Relaxed structures: SrCdF4

In SrCdF4, one Sr atom in 4 was replaced by Sc or Ag. All runs used one cell of 24 atoms, in which the atoms and the lattice relaxed.

SrCdF4 (R-3m), relaxed in WC (SIESTA):
{"group": "R-3m", "cell": {"a": 3.934, "c": 19.093}, "sites": [["Cd", "3b", 0, 0, 0.5], ["F", "6c", 0, 0, 0.1299], ["F", "6c", 0, 0, 0.3793], ["Sr", "3a", 0, 0, 0]]}

Sc substituting for Sr in SrCdF4 (R-3m), 1 in 4, relaxed in PBEsol (Quantum ESPRESSO):
{"group": "R-3m", "cell": {"a": 7.804, "c": 19.296}, "sites": [["Cd", "3b", 0, 0, 0.5], ["Cd", "9d", 0, 0.5, 0.5], ["F", "6c", 0, 0, 0.1117], ["F", "6c", 0, 0, 0.3762], ["F", "18h", 0.0181, 0.509, 0.8724], ["F", "18h", 0.0303, 0.5152, 0.6288], ["Sc", "3a", 0, 0, 0], ["Sr", "9e", 0, 0.5, 0]]}

Sc substituting for Sr in SrCdF4 (R-3m), 1 in 4, relaxed in WC (SIESTA):
{"group": "R-3m", "cell": {"a": 7.791, "c": 19.091}, "sites": [["Cd", "3b", 0, 0, 0.5], ["Cd", "9d", 0, 0.5, 0.5], ["F", "6c", 0, 0, 0.1131], ["F", "6c", 0, 0, 0.3758], ["F", "18h", 0.0143, 0.5071, 0.8718], ["F", "18h", 0.03, 0.515, 0.6283], ["Sc", "3a", 0, 0, 0], ["Sr", "9e", 0, 0.5, 0]]}

Ag substituting for Sr in SrCdF4 (R-3m), 1 in 4, spin-polarized, relaxed in PBEsol (Quantum ESPRESSO):
24
Lattice="-4.0007 -2.3127 6.2262 4.0007 -2.3127 6.2262 0 4.5724 6.2067" pbc="T T T"
F -0.014 -0.039 1.967
Cd 1.981 -1.146 3.135
F -2.038 -1.187 5.432
F 2.01 -1.187 5.432
F -0.014 2.368 5.458
Sr 1.99 1.135 6.23
Sr -0.014 -2.302 6.251
F -0.014 0.008 7.061
F -0.014 -2.223 8.797
F -1.997 1.093 8.762
F 1.969 1.093 8.762
Cd -0.014 0.022 9.298
Cd 3.987 -0.023 9.341
Cd 1.992 -3.459 9.361
F -2.244 -1.283 10.018
F 2.216 -1.283 10.018
F -0.014 2.442 9.983
F -0.014 -0.039 11.477
Sr 1.982 -1.177 12.456
F -0.014 -2.216 13.328
F -1.847 1.031 13.364
F 1.819 1.031 13.364
F -0.014 -0.021 16.43
Ag -0.014 -0.043 18.557
